Relaxed structures: Al2BAs3

In Al2BAs3, one As atom in 12 (next to 1 B) was replaced by Si, P or Te. All runs used one cell of 24 atoms, in which the atoms and the lattice relaxed.

Si substituting for As (next to 1 B) in Al2BAs3 (P3m1), 1 in 12, relaxed in PBEsol (VASP):
{"group": "P3m1", "cell": {"a": 7.558, "c": 9.565}, "sites": [["Al", "1b", "1/3", "2/3", 0.9873], ["Al", "1c", "2/3", "1/3", 0.3482], ["Al", "3d", 0.1681, 0.3361, 0.347], ["Al", "3d", 0.3246, 0.1623, 0.9934], ["As", "1b", "1/3", "2/3", 0.2415], ["As", "1c", "2/3", "1/3", 0.6058], ["As", "3d", 0.1676, 0.3351, 0.6047], ["As", "3d", 0.3334, 0.1667, 0.2478], ["As", "3d", 0.5015, 0.003, 0.8899], ["B", "1a", 0, 0, 0.67], ["B", "3d", 0.5002, 0.0004, 0.6734], ["Si", "1a", 0, 0, 0.8786]]}

P substituting for As (next to 1 B) in Al2BAs3 (P3m1), 1 in 12, relaxed in PBEsol (VASP):
{"group": "P3m1", "cell": {"a": 7.58, "c": 9.46}, "sites": [["Al", "1b", "1/3", "2/3", 0.9915], ["Al", "1c", "2/3", "1/3", 0.3427], ["Al", "3d", 0.1657, 0.3315, 0.3469], ["Al", "3d", 0.3252, 0.1626, 0.9866], ["As", "1b", "1/3", "2/3", 0.2493], ["As", "1c", "2/3", "1/3", 0.604], ["As", "3d", 0.1662, 0.3325, 0.6071], ["As", "3d", 0.3319, 0.1659, 0.244], ["As", "3d", 0.5002, 0.0004, 0.8912], ["B", "1a", 0, 0, 0.6798], ["B", "3d", 0.0009, 0.5005, 0.6723], ["P", "1a", 0, 0, 0.8881]]}

Te substituting for As (next to 1 B) in Al2BAs3 (P3m1), 1 in 12, relaxed in PBEsol (VASP):
{"group": "P3m1", "cell": {"a": 7.666, "c": 9.551}, "sites": [["Al", "1b", "1/3", "2/3", 0.9904], ["Al", "1c", "2/3", "1/3", 0.3517], ["Al", "3d", 0.168, 0.336, 0.3455], ["Al", "3d", 0.3624, 0.1812, 0.9979], ["As", "1b", "1/3", "2/3", 0.2447], ["As", "1c", "2/3", "1/3", 0.608], ["As", "3d", 0.0046, 0.5023, 0.8864], ["As", "3d", 0.1674, 0.3348, 0.6035], ["As", "3d", 0.3349, 0.1674, 0.251], ["B", "1a", 0, 0, 0.6541], ["B", "3d", 0.5016, 0.0033, 0.668], ["Te", "1a", 0, 0, 0.8944]]}
